Relaxed structures: WMoS3Te

The amount of Ta in a sheet of WMoS3Te was varied, by putting it in place of one W atom in cells of 36 and 24 atoms. In each cell the atoms and the in-plane lattice relaxed.

A sheet of WMoS3Te, relaxed in r2SCAN (VASP):
6
Lattice="3.2792 0 0 0 5.6351 0 0 0 16.5087" pbc="T T F"
Te 0 3.763 6.52
S 1.64 0.944 6.923
Mo 0 0.04 8.441
W 1.64 2.775 8.454
S 0 3.755 9.927
S 1.64 0.933 9.999

Ta substituting for W in a sheet of WMoS3Te, 16.7% Ta, relaxed in r2SCAN (VASP):
36
Lattice="0 -11.3456 0 9.9075 5.6728 0 0 0 16.5087" pbc="T T F"
Te 6.613 -7.554 6.527
Te 3.325 -7.538 6.517
Te 0.003 -1.895 6.523
Te 3.299 -1.895 6.523
Te 6.597 -1.881 6.527
Te 9.885 -1.866 6.517
S 1.651 -4.731 6.938
S 4.968 -4.718 6.928
S 8.265 -4.721 6.936
S 1.651 0.925 6.934
S 4.945 0.952 6.936
S 8.242 0.955 6.928
Mo 9.904 -5.654 8.448
Mo 3.326 -5.613 8.445
Mo 6.618 -5.625 8.443
Mo 3.306 0.018 8.448
Mo 6.592 0.048 8.443
Mo 9.884 0.06 8.445
Ta 1.651 -8.547 8.489
W 1.651 -2.891 8.451
W 4.95 -2.882 8.451
W 8.235 -2.877 8.457
W 4.975 2.796 8.457
W 8.26 2.791 8.451
S 3.351 -7.539 9.916
S 0.001 -1.912 9.913
S 3.302 -1.912 9.913
S 6.587 -1.889 9.907
S 9.859 -1.866 9.916
S 6.623 3.784 9.907
S 1.651 -4.739 9.987
S 4.971 -4.723 9.991
S 8.263 -4.732 9.99
S 1.651 0.891 10.006
S 4.947 0.94 9.99
S 8.239 0.95 9.991

Ta substituting for W in a sheet of WMoS3Te, 16.7% Ta, relaxed in PBEsol (VASP):
36
Lattice="0 -11.1671 0 9.7514 5.5836 0 0 0 16.5087" pbc="T T F"
Te 3.269 -7.418 6.501
Te 6.505 -7.434 6.515
Te 0.002 -1.86 6.515
Te 3.249 -1.86 6.515
Te 6.497 -1.851 6.515
Te 9.733 -1.834 6.501
S 1.625 -4.658 6.925
S 8.132 -4.65 6.92
S 4.887 -4.647 6.915
S 1.625 0.909 6.915
S 4.87 0.933 6.92
S 8.115 0.936 6.915
Mo 9.747 -5.563 8.443
Mo 3.268 -5.532 8.441
Mo 6.509 -5.543 8.44
Mo 3.254 0.02 8.443
Mo 6.493 0.041 8.44
Mo 9.734 0.051 8.441
Ta 1.625 -8.409 8.481
W 1.625 -2.841 8.457
W 4.874 -2.833 8.454
W 8.114 -2.83 8.455
W 4.888 2.754 8.455
W 8.128 2.751 8.454
S 3.291 -7.419 9.948
S 0 -1.871 9.931
S 3.251 -1.871 9.931
S 6.492 -1.857 9.928
S 9.711 -1.835 9.948
S 6.509 3.726 9.928
S 1.625 -4.669 9.995
S 4.89 -4.656 9.997
S 8.128 -4.661 9.994
S 1.625 0.88 10.015
S 4.874 0.922 9.994
S 8.112 0.928 9.997

Ta substituting for W in a sheet of WMoS3Te, 25% Ta, spin-polarized, relaxed in r2SCAN (VASP):
24
Lattice="6.6197 5.6873 0 -6.6197 5.6873 0 0 0 16.5087" pbc="T T F"
Te -3.315 3.786 6.528
Te -0.021 3.823 6.519
Te 3.331 3.823 6.519
Te 0.006 9.473 6.528
S -4.965 6.612 6.926
S -1.675 6.648 6.931
S 1.655 6.631 6.945
S 4.984 6.648 6.931
Mo -0.006 0.023 8.445
Mo -3.304 5.71 8.445
Mo -0.036 5.753 8.446
Mo 3.346 5.753 8.446
W -1.666 2.801 8.452
Ta 1.655 2.791 8.482
W -1.644 8.489 8.452
W 1.655 8.474 8.455
S -3.316 3.777 9.907
S -0.04 3.818 9.911
S 3.35 3.818 9.911
S 0.006 9.464 9.907
S -4.965 6.584 10.006
S -1.674 6.64 9.991
S 1.655 6.623 9.982
S 4.983 6.64 9.991

Ta substituting for W in a sheet of WMoS3Te, 25% Ta, spin-polarized, relaxed in PBEsol (VASP):
24
Lattice="6.5234 5.6026 0 -6.5234 5.6026 0 0 0 16.5087" pbc="T T F"
Te -3.266 3.732 6.517
Te -0.019 3.766 6.507
Te 3.28 3.766 6.507
Te 0.005 9.335 6.517
S -4.893 6.514 6.918
S -1.647 6.544 6.922
S 1.631 6.53 6.93
S 4.908 6.544 6.922
Mo -0.002 0.019 8.444
Mo -3.26 5.622 8.444
Mo -0.026 5.659 8.444
Mo 3.288 5.659 8.444
W -1.641 2.763 8.455
Ta 1.631 2.767 8.482
W -1.62 8.366 8.455
W 1.631 8.353 8.456
S -3.268 3.725 9.922
S -0.04 3.763 9.933
S 3.302 3.763 9.933
S 0.006 9.327 9.922
S -4.893 6.486 10.008
S -1.646 6.536 9.992
S 1.631 6.52 9.988
S 4.908 6.536 9.992
